Relaxed structures: WCo3

Films of WCo3 with (0001) faces were cut to different thicknesses. Each has the bulk's composition, and bare surfaces. The in-plane lattice was held at the bulk's, and all atoms relaxed.

The (0001) surface of WCo3 (P63/mmc), 4.1 Å film, spin-polarized, relaxed in PBE (VASP):
8
Lattice="5.1057 0 0 -2.5529 4.4217 0 0 0 15.0469" pbc="T T F"
Co 1.277 0.737 6.507
Co 3.828 0.737 6.507
Co 2.553 2.947 6.507
W 0 2.948 6.658
W 2.553 1.474 8.389
Co 0 1.475 8.54
Co -1.276 3.684 8.54
Co 1.276 3.684 8.54

The (0001) surface of WCo3 (P63/mmc), 6.1 Å film, spin-polarized, relaxed in PBE (VASP):
12
Lattice="5.1057 0 0 -2.5529 4.4217 0 0 0 17.0939" pbc="T T F"
Co 1.28 0.739 6.523
Co 3.825 0.739 6.523
Co 2.553 2.943 6.523
W 0 2.948 6.61
Co 0 1.429 8.547
W 2.553 1.474 8.547
Co -1.316 3.707 8.547
Co 1.316 3.707 8.547
W 0 2.948 10.484
Co 1.28 0.739 10.571
Co 3.825 0.739 10.571
Co 2.553 2.943 10.571

The (0001) surface of WCo3 (P63/mmc), 8.2 Å film, spin-polarized, relaxed in PBE (VASP):
16
Lattice="5.1057 0 0 -2.5529 4.4217 0 0 0 19.1408" pbc="T T F"
Co 1.283 0.741 6.51
Co 3.822 0.741 6.51
Co 2.553 2.94 6.51
W 0 2.948 6.622
Co 0 1.437 8.543
W 2.553 1.474 8.486
Co -1.309 3.703 8.543
Co 1.309 3.703 8.543
Co 1.244 0.718 10.598
Co 3.862 0.718 10.598
Co 2.553 2.985 10.598
W 0 2.948 10.655
W 2.553 1.474 12.519
Co 0 1.482 12.631
Co -1.27 3.681 12.631
Co 1.27 3.681 12.631
